Crystal record: Nb2Co3Mo (R-3m)

Nb2Co3Mo was built from NbCr2 (Fd-3m) by replacing 25% of the Cr by Mo in an ordered pattern, then replacing Cr by Co.

Structure relaxed by r2SCAN in our DFT code. Relaxed separately: the hybrid HSE06 (our DFT code) and PBEsol (our DFT code).

Computing times, on virtual CPUs of a shared AMD EPYC server
Method | k-points | One run
r2SCAN (our DFT code) | 9×9×9 | 38 s on 1 CPU
r2SCAN (VASP) | 9×9×9 | not given
PBEsol (our DFT code) | 9×9×9 | 27 s on 1 CPU
OFR2 (VASP) | 9×9×9 | not given
r2SCAN+rVV10 (our DFT code) | 9×9×9 | 23 s on 1 CPU
HSE06 (our DFT code) | 7×7×7 | 36 s on 4 CPUs
HISS (our DFT code) | 7×7×7 | 50 s on 4 CPUs
RPA@r2SCAN (VASP) | n/a | not given
One run is the wall time to compute the 6-atom cell from scratch, at fixed geometry with those k-points, plus any analysis of its bands, orbitals and charges, which differs between methods. The RPA's time for a cell covers about twenty starts of its program, on the primitive cell and several k-meshes, which count as one run.

The properties listed below are for a state with no moment on Co. HSE06 tends to make a metal's bands too wide and its moments too large, so a GGA is often nearer to measurement. The density of states is a broadened average over interpolated bands, and can be 20% or more from the value at the Fermi level itself.

Property | Method and value
Formation energy (eV/atom) | r2SCAN gives 0.019, HSE06 gives 0.288, PBEsol gives −0.130
Volume per atom (Å³) | r2SCAN gives 13.56, HSE06 gives 13.41, PBEsol gives 13.34
Bulk modulus (GPa) | PBEsol gives 252
Density of states at E_F (states/eV per atom) | r2SCAN gives 1.01, HSE06 gives 0.54, PBEsol gives 1.16
Shear modulus (GPa) | PBEsol gives 111
Debye temperature from elasticity (K) | PBEsol gives 480

It has no band gap in r2SCAN, and the states at the Fermi level are mainly Co d and Nb d. It has none in HSE06 or HISS either. The machine-learned potential SevenNet-0 disagrees on the shear modulus, giving 59 GPa.

At 0 K, PBEsol finds no imaginary vibration at the zone centre. The RPA's numerical error is about 5 meV per atom in a crystal with a clear gap and 15 in one without, or at times three times that, so it doesn't resolve smaller differences. Its formation energies count from magnetic elements whose own energies can be 0.1 to 0.2 eV per atom off. In RPA@r2SCAN (VASP), at the r2SCAN geometry, this crystal's formation energy from the elements is −0.055 eV/atom.

The crystal is trigonal (R-3m). Its primitive cell in fractional coordinates:
a, b, c = 4.82, 4.82, 4.82 Å; α, β, γ = 61.22°, 61.22°, 61.22°
Mo 0.125 0.125 0.125
Co 0.625 0.125 0.125
Co 0.125 0.125 0.625
Co 0.125 0.625 0.125
Nb 0.7496 0.7496 0.7496
Nb 0.5004 0.5004 0.5004